Relaxed structures: PdCu

In PdCu, every Pd atom was replaced by Ag or Au. Each began in the structure of PdCu, and the atoms and the lattice relaxed within its symmetry.

PdCu (Pm-3m), relaxed in vdW-DF-cx (SIESTA):
{"group": "Pm-3m", "cell": {"a": 2.97}, "sites": [["Cu", "1b", 0.5, 0.5, 0.5], ["Pd", "1a", 0, 0, 0]]}

AgCu (Pm-3m), relaxed in r2SCAN (VASP):
{"group": "Pm-3m", "cell": {"a": 3.065}, "sites": [["Ag", "1a", 0, 0, 0], ["Cu", "1b", 0.5, 0.5, 0.5]]}

AgCu (Pm-3m), relaxed in OFR2 (VASP):
{"group": "Pm-3m", "cell": {"a": 3.042}, "sites": [["Ag", "1a", 0, 0, 0], ["Cu", "1b", 0.5, 0.5, 0.5]]}

AgCu (Pm-3m), relaxed in LAK (VASP):
{"group": "Pm-3m", "cell": {"a": 3.165}, "sites": [["Ag", "1a", 0, 0, 0], ["Cu", "1b", 0.5, 0.5, 0.5]]}

AgCu (Pm-3m), relaxed in HSE06 (VASP):
{"group": "Pm-3m", "cell": {"a": 3.099}, "sites": [["Ag", "1a", 0, 0, 0], ["Cu", "1b", 0.5, 0.5, 0.5]]}

AgCu (Pm-3m), relaxed in vdW-DF-cx (SIESTA):
{"group": "Pm-3m", "cell": {"a": 3.058}, "sites": [["Ag", "1a", 0, 0, 0], ["Cu", "1b", 0.5, 0.5, 0.5]]}

AuCu (Pm-3m), relaxed in OFR2 (VASP):
{"group": "Pm-3m", "cell": {"a": 3.055}, "sites": [["Au", "1a", 0, 0, 0], ["Cu", "1b", 0.5, 0.5, 0.5]]}

AuCu (Pm-3m), relaxed in LAK (VASP):
{"group": "Pm-3m", "cell": {"a": 3.154}, "sites": [["Au", "1a", 0, 0, 0], ["Cu", "1b", 0.5, 0.5, 0.5]]}

AuCu (Pm-3m), relaxed in vdW-DF-cx (SIESTA):
{"group": "Pm-3m", "cell": {"a": 3.07}, "sites": [["Au", "1a", 0, 0, 0], ["Cu", "1b", 0.5, 0.5, 0.5]]}

AgCu (Pm-3m), held on the lattice of PdCu, relaxed in r2SCAN (VASP):
{"group": "Pm-3m", "cell": {"a": 2.984}, "sites": [["Ag", "1a", 0, 0, 0], ["Cu", "1b", 0.5, 0.5, 0.5]]}

AgCu (Pm-3m), held on the lattice of PdCu, relaxed in PBEsol (VASP):
{"group": "Pm-3m", "cell": {"a": 2.963}, "sites": [["Ag", "1a", 0, 0, 0], ["Cu", "1b", 0.5, 0.5, 0.5]]}

AgCu (Pm-3m), held on the lattice of PdCu, relaxed in OFR2 (VASP):
{"group": "Pm-3m", "cell": {"a": 2.965}, "sites": [["Ag", "1a", 0, 0, 0], ["Cu", "1b", 0.5, 0.5, 0.5]]}

AgCu (Pm-3m), held on the lattice of PdCu, relaxed in LAK (VASP):
{"group": "Pm-3m", "cell": {"a": 3.057}, "sites": [["Ag", "1a", 0, 0, 0], ["Cu", "1b", 0.5, 0.5, 0.5]]}

AgCu (Pm-3m), held on the lattice of PdCu, relaxed in HSE06 (VASP):
{"group": "Pm-3m", "cell": {"a": 3.001}, "sites": [["Ag", "1a", 0, 0, 0], ["Cu", "1b", 0.5, 0.5, 0.5]]}

AgCu (Pm-3m), held on the lattice of PdCu, relaxed in vdW-DF-cx (SIESTA):
{"group": "Pm-3m", "cell": {"a": 2.97}, "sites": [["Ag", "1a", 0, 0, 0], ["Cu", "1b", 0.5, 0.5, 0.5]]}
